Relaxed structures: Hf4PdCu

Films of Hf4PdCu with (110) faces were cut to different thicknesses. Each has the bulk's composition, and bare surfaces. The in-plane lattice was held at the bulk's, and all atoms relaxed.

Hf4PdCu (P4/mmm), relaxed in PBEsol:
{"group": "P4/mmm", "cell": {"a": 3.174, "c": 10.997}, "sites": [["Cu", "1d", 0.5, 0.5, 0.5], ["Hf", "2g", 0, 0, 0.3457], ["Hf", "2h", 0.5, 0.5, 0.1605], ["Pd", "1a", 0, 0, 0]]}

Hf4PdCu (P4/mmm), relaxed in r2SCAN+D3(BJ)-ATM:
{"group": "P4/mmm", "cell": {"a": 3.186, "c": 11.079}, "sites": [["Cu", "1d", 0.5, 0.5, 0.5], ["Hf", "2g", 0, 0, 0.3455], ["Hf", "2h", 0.5, 0.5, 0.1604], ["Pd", "1a", 0, 0, 0]]}

The (110) surface of Hf4PdCu (P4/mmm), 4.5 Å film, relaxed in r2SCAN:
12
Lattice="11.0935 0 0 0 4.5234 0 0 0 15.244" pbc="T T F"
Hf 1.666 0 6.55
Hf 9.427 0 6.55
Pd 0 2.262 6.579
Hf 3.767 2.262 6.634
Hf 7.327 2.262 6.634
Cu 5.547 0 6.769
Cu 5.547 2.262 8.475
Hf 3.767 0 8.61
Hf 7.327 0 8.61
Pd 0 0 8.665
Hf 1.666 2.262 8.694
Hf 9.427 2.262 8.694

The (110) surface of Hf4PdCu (P4/mmm), 4.5 Å film, relaxed in PBEsol:
12
Lattice="10.9977 0 0 0 4.4883 0 0 0 15.244" pbc="T T F"
Pd 0 2.244 6.512
Hf 1.635 0 6.566
Hf 9.363 0 6.566
Hf 3.72 2.244 6.637
Hf 7.278 2.244 6.637
Cu 5.499 0 6.765
Cu 5.499 2.244 8.479
Hf 3.72 0 8.607
Hf 7.278 0 8.607
Pd 0 0 8.732
Hf 1.635 2.244 8.678
Hf 9.363 2.244 8.678

The (110) surface of Hf4PdCu (P4/mmm), 4.5 Å film, relaxed in r2SCAN+D3(BJ)-ATM:
12
Lattice="11.0803 0 0 0 4.506 0 0 0 15.244" pbc="T T F"
Hf 1.665 0 6.546
Hf 9.415 0 6.546
Pd 0 2.253 6.578
Hf 3.761 2.253 6.63
Hf 7.319 2.253 6.63
Cu 5.54 0 6.774
Cu 5.54 2.253 8.47
Hf 3.761 0 8.614
Hf 7.319 0 8.614
Pd 0 0 8.666
Hf 1.665 2.253 8.698
Hf 9.415 2.253 8.698

The (110) surface of Hf4PdCu (P4/mmm), 6.7 Å film, relaxed in r2SCAN:
18
Lattice="11.0935 0 0 0 4.5234 0 0 0 17.488" pbc="T T F"
Hf 1.69 0 6.57
Hf 9.403 0 6.57
Pd 0 2.262 6.607
Hf 3.93 2.262 6.558
Hf 7.164 2.262 6.558
Cu 5.547 0 6.66
Pd 0 0 8.744
Hf 3.848 0 8.744
Hf 7.245 0 8.744
Hf 1.851 2.262 8.744
Cu 5.547 2.262 8.744
Hf 9.242 2.262 8.744
Cu 5.547 0 10.828
Hf 1.69 0 10.918
Hf 9.403 0 10.918
Pd 0 2.262 10.881
Hf 3.93 2.262 10.93
Hf 7.164 2.262 10.93

The (110) surface of Hf4PdCu (P4/mmm), 6.7 Å film, relaxed in PBEsol:
18
Lattice="10.9977 0 0 0 4.4883 0 0 0 17.488" pbc="T T F"
Hf 1.675 0 6.568
Hf 9.322 0 6.568
Pd 0 2.244 6.62
Hf 3.893 2.244 6.575
Hf 7.105 2.244 6.575
Cu 5.499 0 6.679
Pd 0 0 8.744
Hf 3.8 0 8.744
Hf 7.198 0 8.744
Hf 1.827 2.244 8.744
Cu 5.499 2.244 8.744
Hf 9.171 2.244 8.744
Cu 5.499 0 10.809
Hf 1.675 0 10.92
Hf 9.322 0 10.92
Pd 0 2.244 10.868
Hf 3.893 2.244 10.913
Hf 7.105 2.244 10.913

The (110) surface of Hf4PdCu (P4/mmm), 6.7 Å film, relaxed in r2SCAN+D3(BJ)-ATM:
18
Lattice="11.0803 0 0 0 4.506 0 0 0 17.488" pbc="T T F"
Hf 1.689 0 6.569
Hf 9.391 0 6.569
Pd 0 2.253 6.608
Hf 3.924 2.253 6.556
Hf 7.156 2.253 6.556
Cu 5.54 0 6.665
Pd 0 0 8.744
Hf 3.842 0 8.744
Hf 7.238 0 8.744
Hf 1.85 2.253 8.744
Cu 5.54 2.253 8.744
Hf 9.23 2.253 8.744
Cu 5.54 0 10.823
Hf 1.689 0 10.919
Hf 9.391 0 10.919
Pd 0 2.253 10.88
Hf 3.924 2.253 10.932
Hf 7.156 2.253 10.932

The (110) surface of Hf4PdCu (P4/mmm), 9.0 Å film, relaxed in r2SCAN:
24
Lattice="11.0935 0 0 0 4.5234 0 0 0 19.732" pbc="T T F"
Hf 1.678 0 6.536
Hf 9.415 0 6.536
Pd 0 2.262 6.531
Hf 3.911 2.262 6.602
Hf 7.183 2.262 6.602
Cu 5.547 0 6.66
Pd 0 0 8.664
Hf 3.809 0 8.717
Hf 7.284 0 8.717
Hf 1.793 2.262 8.712
Cu 5.547 2.262 8.721
Hf 9.301 2.262 8.712
Hf 1.793 0 11.02
Cu 5.547 0 11.011
Hf 9.301 0 11.02
Hf 3.809 2.262 11.015
Hf 7.284 2.262 11.015
Pd 0 2.262 11.068
Hf 3.911 0 13.13
Hf 7.183 0 13.13
Cu 5.547 2.262 13.072
Pd 0 0 13.201
Hf 1.678 2.262 13.196
Hf 9.415 2.262 13.196

The (110) surface of Hf4PdCu (P4/mmm), 9.0 Å film, relaxed in PBEsol:
24
Lattice="10.9977 0 0 0 4.4883 0 0 0 19.732" pbc="T T F"
Hf 1.667 0 6.543
Hf 9.33 0 6.543
Pd 0 2.244 6.546
Hf 3.881 2.244 6.632
Hf 7.116 2.244 6.632
Cu 5.499 0 6.678
Pd 0 0 8.675
Hf 3.768 0 8.722
Hf 7.229 0 8.722
Hf 1.771 2.244 8.714
Hf 9.227 2.244 8.714
Cu 5.499 2.244 8.781
Hf 1.771 0 11.018
Cu 5.499 0 10.951
Hf 9.227 0 11.018
Hf 3.768 2.244 11.01
Hf 7.229 2.244 11.01
Pd 0 2.244 11.057
Hf 3.881 0 13.1
Hf 7.116 0 13.1
Cu 5.499 2.244 13.054
Pd 0 0 13.186
Hf 1.667 2.244 13.189
Hf 9.33 2.244 13.189

The (110) surface of Hf4PdCu (P4/mmm), 9.0 Å film, relaxed in r2SCAN+D3(BJ)-ATM:
24
Lattice="11.0803 0 0 0 4.506 0 0 0 19.732" pbc="T T F"
Hf 1.677 0 6.54
Hf 9.403 0 6.54
Pd 0 2.253 6.539
Hf 3.907 2.253 6.605
Hf 7.174 2.253 6.605
Cu 5.54 0 6.668
Pd 0 0 8.673
Hf 3.806 0 8.72
Hf 7.274 0 8.72
Hf 1.793 2.253 8.715
Cu 5.54 2.253 8.73
Hf 9.287 2.253 8.715
Hf 1.793 0 11.017
Cu 5.54 0 11.002
Hf 9.287 0 11.017
Hf 3.806 2.253 11.012
Hf 7.274 2.253 11.012
Pd 0 2.253 11.059
Hf 3.907 0 13.127
Hf 7.174 0 13.127
Cu 5.54 2.253 13.064
Pd 0 0 13.193
Hf 1.677 2.253 13.192
Hf 9.403 2.253 13.192

The (110) surface of Hf4PdCu (P4/mmm), 11.2 Å film, relaxed in r2SCAN:
30
Lattice="11.0935 0 0 0 4.5234 0 0 0 21.976" pbc="T T F"
Hf 1.691 0 6.545
Hf 9.403 0 6.545
Pd 0 2.262 6.549
Cu 5.547 0 6.648
Hf 3.915 2.262 6.576
Hf 7.179 2.262 6.576
Pd 0 0 8.648
Hf 3.824 0 8.719
Hf 7.27 0 8.719
Hf 1.806 2.262 8.714
Cu 5.547 2.262 8.698
Hf 9.287 2.262 8.714
Hf 1.789 0 10.988
Cu 5.547 0 10.988
Hf 9.304 0 10.988
Pd 0 2.262 10.988
Hf 3.846 2.262 10.988
Hf 7.248 2.262 10.988
Pd 0 0 13.328
Hf 3.824 0 13.258
Hf 7.27 0 13.258
Hf 1.806 2.262 13.262
Cu 5.547 2.262 13.278
Hf 9.287 2.262 13.262
Cu 5.547 0 15.328
Hf 1.691 0 15.431
Hf 9.403 0 15.431
Pd 0 2.262 15.427
Hf 3.915 2.262 15.4
Hf 7.179 2.262 15.4

The (110) surface of Hf4PdCu (P4/mmm), 11.2 Å film, relaxed in PBEsol:
30
Lattice="10.9977 0 0 0 4.4883 0 0 0 21.976" pbc="T T F"
Hf 1.677 0 6.565
Hf 9.32 0 6.565
Pd 0 2.244 6.571
Hf 3.884 2.244 6.606
Hf 7.114 2.244 6.606
Cu 5.499 0 6.667
Pd 0 0 8.673
Hf 3.792 0 8.731
Hf 7.206 0 8.731
Hf 1.788 2.244 8.723
Cu 5.499 2.244 8.749
Hf 9.209 2.244 8.723
Hf 1.768 0 10.988
Cu 5.499 0 10.988
Hf 9.23 0 10.988
Pd 0 2.244 10.988
Hf 3.808 2.244 10.988
Hf 7.19 2.244 10.988
Hf 3.792 0 13.245
Hf 7.206 0 13.245
Cu 5.499 2.244 13.227
Pd 0 0 13.303
Hf 1.788 2.244 13.253
Hf 9.209 2.244 13.253
Cu 5.499 0 15.309
Hf 1.677 0 15.411
Hf 9.32 0 15.411
Pd 0 2.244 15.405
Hf 3.884 2.244 15.37
Hf 7.114 2.244 15.37

The (110) surface of Hf4PdCu (P4/mmm), 11.2 Å film, relaxed in r2SCAN+D3(BJ)-ATM:
30
Lattice="11.0803 0 0 0 4.506 0 0 0 21.976" pbc="T T F"
Hf 1.69 0 6.552
Hf 9.391 0 6.552
Pd 0 2.253 6.559
Hf 3.91 2.253 6.582
Hf 7.17 2.253 6.582
Cu 5.54 0 6.66
Pd 0 0 8.66
Hf 3.821 0 8.726
Hf 7.26 0 8.726
Hf 1.806 2.253 8.72
Cu 5.54 2.253 8.708
Hf 9.275 2.253 8.72
Hf 1.788 0 10.988
Cu 5.54 0 10.988
Hf 9.292 0 10.988
Pd 0 2.253 10.988
Hf 3.842 2.253 10.988
Hf 7.238 2.253 10.988
Pd 0 0 13.316
Hf 3.821 0 13.25
Hf 7.26 0 13.25
Hf 1.806 2.253 13.256
Cu 5.54 2.253 13.268
Hf 9.275 2.253 13.256
Cu 5.54 0 15.316
Hf 1.69 0 15.424
Hf 9.391 0 15.424
Pd 0 2.253 15.417
Hf 3.91 2.253 15.394
Hf 7.17 2.253 15.394
